Relaxed structures: Ag3Sb

The amount of Pb in Ag3Sb was varied, by putting it in place of one Ag atom (site 1 of 2) in cells of 32, 16 and 8 atoms. In each cell the atoms and the lattice relaxed.

Pb substituting for Ag (site 1 of 2) in Ag3Sb (Pmmn), 4.17% Pb, relaxed in PBEsol (VASP):
{"group": "Imm2", "cell": {"a": 9.7, "b": 12.048, "c": 10.478}, "sites": [["Ag", "2a", 0, 0, 0.5868], ["Ag", "2b", 0, 0.5, 0.0841], ["Ag", "2b", 0, 0.5, 0.5914], ["Ag", "4d", 0, 0.1246, 0.8241], ["Ag", "4d", 0, 0.1376, 0.3361], ["Ag", "4d", 0, 0.3773, 0.8298], ["Ag", "4d", 0, 0.3779, 0.3256], ["Ag", "8e", 0.2446, 0.3661, 0.6754], ["Ag", "8e", 0.2479, 0.1228, 0.6703], ["Ag", "8e", 0.2481, 0.2462, 0.9139], ["Pb", "2a", 0, 0, 0.097], ["Sb", "4c", 0.2411, 0.5, 0.4122], ["Sb", "4c", 0.2444, 0, 0.4106], ["Sb", "4d", 0, 0.2507, 0.5843], ["Sb", "4d", 0, 0.2638, 0.0785]]}

Pb substituting for Ag (site 1 of 2) in Ag3Sb (Pmmn), 8.33% Pb, relaxed in PBEsol (VASP):
{"group": "Fmm2", "cell": {"a": 9.45, "b": 12.483, "c": 10.732}, "sites": [["Ag", "4a", 0, 0, 0.6025], ["Ag", "8b", 0.25, 0.25, 0.4147], ["Ag", "8c", 0, 0.1154, 0.8384], ["Ag", "8c", 0, 0.1539, 0.3181], ["Ag", "16e", 0.2435, 0.1313, 0.6763], ["Pb", "4a", 0, 0, 0.0964], ["Sb", "8c", 0, 0.2356, 0.5763], ["Sb", "8d", 0.2243, 0, 0.4005]]}

Pb substituting for Ag (site 1 of 2) in Ag3Sb (Pmmn), 16.7% Pb, relaxed in PBEsol (VASP):
8
Lattice="-4.5842 0 0 0 0 -5.3466 0 -6.88 0" pbc="T T T"
Ag 0 -4.873 -4.594
Ag 0 -2.007 -4.594
Pb -2.292 0 -3.719
Sb -2.292 -3.44 -3.53
Ag 0 -3.44 -1.813
Sb 0 0 -1.232
Ag -2.292 -4.937 -0.952
Ag -2.292 -1.943 -0.952
